Crystal record: ZnYScAl (F-43m)

This crystal was built from MgYScAl (F-43m) by replacing Mg by Zn.

How was it computed?
Our DFT code relaxed the cell in r2SCAN, with our DFT code's soft PAW datasets, plane waves to 500 eV, Gaussian smearing of 0.1 eV. A copy was also relaxed with the hybrid HSE06 (our DFT code).

Computing times, on virtual CPUs of a shared AMD EPYC server
Method | k-points | One run
r2SCAN (our DFT code) | 9×9×9 | 23 s on 1 CPU
OFR2 (VASP) | 9×9×9 | not given
rSCAN (GPAW) | 9×9×9 | not given
HSE06 (our DFT code) | 7×7×7 | 44 s on 2 CPUs
HISS (our DFT code) | 7×7×7 | 44 s on 2 CPUs
One run is the wall time to compute the 4-atom cell from scratch, at fixed geometry with those k-points, plus any analysis of its bands, orbitals and charges, which differs between methods.

The plasma energy is the unscreened one, from the bands' slopes on the Fermi surface, which was sampled on a fine grid of its own, and not on the k-mesh. It is not the plasmon's energy, which is shifted by transitions between bands. Among metals that have been measured, Drude fits to optical data mostly come within 10% of such values for simple and noble metals. They are up to about 40% lower for transition metals and their compounds, and lower still for strongly correlated ones. The resistivity is only the part that phonons cause in a perfect, ordered crystal, by the Boltzmann equation with harmonic phonons and no thermal expansion. ABINIT's is scaled to our DFT code's PBEsol plasma energy. In tests, half of 74 compounds measured 1.1 to 2 times r2SCAN's value, or 1.2 to 2.1 times PBEsol's, in part from their defects. A quarter measured more, carbides often several times as much, and a few about a third less than was computed. HSE06 tends to make a metal's bands too wide and its moments too large, so a GGA is often nearer to measurement.

Where are the atoms?
The crystal is cubic (F-43m). Its primitive cell in fractional coordinates:
a, b, c = 4.918, 4.918, 4.918 Å; α, β, γ = 60°, 60°, 60°
Zn 0.75 0.75 0.75
Al 0.25 0.25 0.25
Sc 0.5 0.5 0.5
Y 0 0 0

What is known of its stability?
At 0 K, r2SCAN finds no imaginary vibration in a supercell of 32 atoms.

What does the calculation predict?
Property | r2SCAN | HSE06
Formation energy (eV/atom) | −0.436 | −0.450
Volume per atom (Å³) | 21.03 | 21.16
Resistivity from phonons at 300 K (mean over directions), in μΩ cm | 28.5 | n/a
Drude plasma energy (mean over directions), in eV | 3.43 | n/a

It has no band gap in r2SCAN, and the states at the Fermi level are mainly Sc d and Y d. It has none in HSE06 or HISS either.